Relaxed structures: GeSb2Se2Te2

Hydrostatic pressure was applied to GeSb2Se2Te2. The atoms and the lattice relaxed at each pressure.

GeSb2Se2Te2 (Imm2), unstable to distortion according to a learned potential, relaxed in r2SCAN (our DFT code):
{"group": "Imm2", "cell": {"a": 5.798, "b": 6.031, "c": 12.066}, "sites": [["Ge", "2a", 0, 0, 0.0316], ["Sb", "2a", 0, 0, 0.5154], ["Sb", "2b", 0, 0.5, 0.7548], ["Se", "2a", 0, 0, 0.2319], ["Se", "2b", 0, 0.5, 0.9831], ["Te", "2a", 0, 0, 0.7449], ["Te", "2b", 0, 0.5, 0.4883]]}

GeSb2Se2Te2 (Imm2), unstable to distortion according to a learned potential, relaxed in PBEsol (our DFT code):
{"group": "Imm2", "cell": {"a": 5.74, "b": 5.952, "c": 11.74}, "sites": [["Ge", "2a", 0, 0, 0.0281], ["Sb", "2a", 0, 0, 0.5122], ["Sb", "2b", 0, 0.5, 0.752], ["Se", "2a", 0, 0, 0.2368], ["Se", "2b", 0, 0.5, 0.9877], ["Te", "2a", 0, 0, 0.7502], ["Te", "2b", 0, 0.5, 0.483]]}

GeSb2Se2Te2 (Imm2), unstable to distortion according to a learned potential, relaxed in PBE (CP2K):
{"group": "Imm2", "cell": {"a": 5.873, "b": 6.092, "c": 12.228}, "sites": [["Ge", "2a", 0, 0, 0.0322], ["Sb", "2a", 0, 0, 0.5175], ["Sb", "2b", 0, 0.5, 0.7526], ["Se", "2a", 0, 0, 0.2323], ["Se", "2b", 0, 0.5, 0.9822], ["Te", "2a", 0, 0, 0.7457], ["Te", "2b", 0, 0.5, 0.4874]]}

GeSb2Se2Te2 (Imm2), at 0.5 GPa, relaxed in r2SCAN (our DFT code):
{"group": "Imm2", "cell": {"a": 5.78, "b": 6.008, "c": 11.977}, "sites": [["Ge", "2a", 0, 0, 0.0308], ["Sb", "2a", 0, 0, 0.5148], ["Sb", "2b", 0, 0.5, 0.7544], ["Se", "2a", 0, 0, 0.2327], ["Se", "2b", 0, 0.5, 0.9844], ["Te", "2a", 0, 0, 0.746], ["Te", "2b", 0, 0.5, 0.4868]]}

GeSb2Se2Te2 (Imm2), at 0.5 GPa, relaxed in PBEsol (our DFT code):
{"group": "Imm2", "cell": {"a": 5.724, "b": 5.932, "c": 11.667}, "sites": [["Ge", "2a", 0, 0, 0.0275], ["Sb", "2a", 0, 0, 0.5115], ["Sb", "2b", 0, 0.5, 0.7517], ["Se", "2a", 0, 0, 0.2375], ["Se", "2b", 0, 0.5, 0.989], ["Te", "2a", 0, 0, 0.751], ["Te", "2b", 0, 0.5, 0.4817]]}

GeSb2Se2Te2 (Imm2), at 1 GPa, relaxed in r2SCAN (our DFT code):
{"group": "Imm2", "cell": {"a": 5.764, "b": 5.988, "c": 11.895}, "sites": [["Ge", "2a", 0, 0, 0.0301], ["Sb", "2a", 0, 0, 0.5142], ["Sb", "2b", 0, 0.5, 0.7541], ["Se", "2a", 0, 0, 0.2334], ["Se", "2b", 0, 0.5, 0.9857], ["Te", "2a", 0, 0, 0.7469], ["Te", "2b", 0, 0.5, 0.4856]]}

GeSb2Se2Te2 (Imm2), at 1 GPa, relaxed in PBEsol (our DFT code):
{"group": "Imm2", "cell": {"a": 5.709, "b": 5.913, "c": 11.601}, "sites": [["Ge", "2a", 0, 0, 0.027], ["Sb", "2a", 0, 0, 0.511], ["Sb", "2b", 0, 0.5, 0.7515], ["Se", "2a", 0, 0, 0.2382], ["Se", "2b", 0, 0.5, 0.9901], ["Te", "2a", 0, 0, 0.7518], ["Te", "2b", 0, 0.5, 0.4804]]}

GeSb2Se2Te2 (Imm2), at 2 GPa, relaxed in r2SCAN (our DFT code):
{"group": "Imm2", "cell": {"a": 5.733, "b": 5.949, "c": 11.752}, "sites": [["Ge", "2a", 0, 0, 0.0289], ["Sb", "2a", 0, 0, 0.5131], ["Sb", "2b", 0, 0.5, 0.7535], ["Se", "2a", 0, 0, 0.2349], ["Se", "2b", 0, 0.5, 0.9879], ["Te", "2a", 0, 0, 0.7486], ["Te", "2b", 0, 0.5, 0.4832]]}

GeSb2Se2Te2 (Imm2), at 2 GPa, relaxed in PBEsol (our DFT code):
{"group": "Imm2", "cell": {"a": 5.683, "b": 5.877, "c": 11.478}, "sites": [["Ge", "2a", 0, 0, 0.026], ["Sb", "2a", 0, 0, 0.5098], ["Sb", "2b", 0, 0.5, 0.7511], ["Se", "2a", 0, 0, 0.2395], ["Se", "2b", 0, 0.5, 0.9924], ["Te", "2a", 0, 0, 0.7531], ["Te", "2b", 0, 0.5, 0.478]]}

GeSb2Se2Te2 (Imm2), at 2 GPa, relaxed in PBE (CP2K):
{"group": "Imm2", "cell": {"a": 5.803, "b": 6.0, "c": 11.867}, "sites": [["Ge", "2a", 0, 0, 0.0295], ["Sb", "2a", 0, 0, 0.5147], ["Sb", "2b", 0, 0.5, 0.751], ["Se", "2a", 0, 0, 0.236], ["Se", "2b", 0, 0.5, 0.9873], ["Te", "2a", 0, 0, 0.7498], ["Te", "2b", 0, 0.5, 0.4817]]}
